Relaxed structures: PtInF6

One point defect at a time was put into PtInF6: In vacancy; H interstitial; Li interstitial. The perfect cell has 32 atoms. Its lattice was held, and the atoms relaxed.

PtInF6 (P-1), relaxed in PBEsol:
{"group": "P-1", "cell": {"a": 5.225, "b": 5.241, "c": 5.627, "alpha": 89.71, "beta": 63.0, "gamma": 61.59}, "sites": [["F", "2i", 0.1266, 0.1065, 0.2499], ["F", "2i", 0.1403, 0.2435, 0.762], ["F", "2i", 0.491, 0.3864, 0.2581], ["In", "1g", 0, 0.5, 0.5], ["Pt", "1a", 0, 0, 0]]}

A neutral In vacancy in PtInF6 (P-1), 32-atom cell, relaxed in PBEsol:
{"group": "P-1", "cell": {"a": 7.709, "b": 7.945, "c": 9.223, "alpha": 64.68, "beta": 66.05, "gamma": 83.74}, "sites": [["F", "2i", 0.025, 0.8153, 0.2139], ["F", "2i", 0.0287, 0.2176, 0.4511], ["F", "2i", 0.0379, 0.2075, 0.0533], ["F", "2i", 0.1766, 0.55, 0.7477], ["F", "2i", 0.2055, 0.5205, 0.4609], ["F", "2i", 0.234, 0.5638, 0.0437], ["F", "2i", 0.2538, 0.0389, 0.8164], ["F", "2i", 0.2805, 0.9536, 0.5515], ["F", "2i", 0.3147, 0.915, 0.2659], ["F", "2i", 0.4129, 0.3237, 0.2518], ["F", "2i", 0.4287, 0.3209, 0.9412], ["F", "2i", 0.4888, 0.3097, 0.5374], ["In", "1c", 0, 0.5, 0], ["In", "2i", 0.2375, 0.2255, 0.5434], ["Pt", "1a", 0, 0, 0], ["Pt", "1e", 0.5, 0.5, 0], ["Pt", "2i", 0.2436, 0.741, 0.5002]]}

A neutral H interstitial in PtInF6 (P-1), 32-atom cell, relaxed in PBEsol:
{"group": "P-1", "cell": {"a": 7.709, "b": 7.945, "c": 9.223, "alpha": 64.68, "beta": 66.05, "gamma": 83.74}, "sites": [["F", "2i", 0.0275, 0.185, 0.5013], ["F", "2i", 0.0758, 0.1554, 0.8254], ["F", "2i", 0.0887, 0.1468, 0.196], ["F", "2i", 0.1296, 0.5717, 0.3184], ["F", "2i", 0.1522, 0.5649, 0.7169], ["F", "2i", 0.1948, 0.559, 0.0017], ["F", "2i", 0.3293, 0.9623, 0.972], ["F", "2i", 0.3634, 0.8389, 0.3341], ["F", "2i", 0.364, 0.2878, 0.2303], ["F", "2i", 0.389, 0.8818, 0.6181], ["F", "2i", 0.3905, 0.3649, 0.5089], ["F", "2i", 0.4953, 0.3538, 0.8763], ["H", "1f", 0.5, 0, 0.5], ["In", "2i", 0.1543, 0.864, 0.2368], ["In", "2i", 0.4093, 0.5931, 0.7481], ["Pt", "2i", 0.11, 0.3653, 0.2504], ["Pt", "2i", 0.3559, 0.167, 0.7432]]}

A neutral Li interstitial in PtInF6 (P-1), 32-atom cell, relaxed in PBEsol:
33
Lattice="5.041 3.2957 4.8125 -5.4091 3.2639 4.8183 0.2658 -9.2192 0.0381" pbc="T T T"
F -0.798 -1.469 1.178
F -0.616 -7.317 1.3
F -0.919 -4.445 1.254
In 2.508 -7.556 2.441
In -2.209 -7.513 2.445
In 0.042 -2.957 2.411
F 3.586 -2.709 3.532
F 0.685 1.302 3.54
F 0.899 -4.509 3.553
F 1.033 -1.534 3.603
F -1.829 0.029 3.646
F -1.615 -2.769 3.651
F 3.312 0.074 3.685
F 3.501 -6.131 3.755
F -1.444 -6.034 3.775
Pt 0.221 -5.858 4.833
Pt -2.68 -1.326 4.782
Pt 2.574 -1.346 4.842
Pt 4.918 3.245 4.772
F -3.872 3.417 5.844
F -3.491 -2.713 5.922
F 1.565 3.539 5.945
F 1.826 -2.739 6.006
F -1.124 -1.183 6.013
F -3.733 0.093 5.959
F 1.566 0.067 6.098
F -0.722 2.047 6.162
F -1.051 -4.455 6.528
In -0.147 0.247 7.204
Li -0.349 3.555 7.621
F 0.868 4.766 8.27
F 0.519 -1.319 8.421
F 0.766 1.837 8.359
